Relaxed structures: LiFeAs

Films of LiFeAs with (100) faces were cut to different thicknesses. Each has the bulk's composition, and bare surfaces. The in-plane lattice was held at the bulk's, and all atoms relaxed.

LiFeAs (P4/nmm), spin-polarized, relaxed in PBE (VASP):
{"group": "P4/nmm", "origin": 2, "cell": {"a": 3.78, "c": 6.121}, "sites": [["As", "2c", 0.25, 0.25, 0.7254], ["Fe", "2b", 0.25, 0.75, 0.5], ["Li", "2c", 0.25, 0.25, 0.1667]]}

The (100) surface of LiFeAs (P4/nmm), 3.8 Å film, spin-polarized, relaxed in PBE (VASP):
6
Lattice="3.7797 0 0 0 6.1209 0 0 0 14.8932" pbc="T T F"
As 1.89 1.635 6.342
Li 1.89 5.201 6.633
Fe 0 2.991 6.729
Fe 1.89 3.129 8.164
Li 0 0.92 8.26
As 0 4.486 8.551

The (100) surface of LiFeAs (P4/nmm), 5.7 Å film, spin-polarized, relaxed in PBE (VASP):
9
Lattice="3.7797 0 0 0 6.1209 0 0 0 16.7865" pbc="T T F"
As 1.89 1.684 6.421
Li 1.89 5.136 6.523
Fe 0 2.934 6.802
Li 0 0.986 8.393
Fe 1.89 3.082 8.393
As 0 4.627 8.393
Fe 0 2.934 9.985
Li 1.89 5.136 10.263
As 1.89 1.684 10.366

The (100) surface of LiFeAs (P4/nmm), 7.6 Å film, spin-polarized, relaxed in PBE (VASP):
12
Lattice="3.7797 0 0 0 6.1209 0 0 0 18.6797" pbc="T T F"
As 1.89 1.619 6.401
Li 1.89 5.098 6.539
Fe 0 2.885 6.809
Li 0 0.974 8.409
Fe 1.89 3.058 8.384
As 0 4.549 8.468
As 1.89 1.572 10.211
Fe 0 3.062 10.296
Li 1.89 5.146 10.271
Fe 1.89 3.236 11.871
Li 0 1.023 12.14
As 0 4.502 12.279
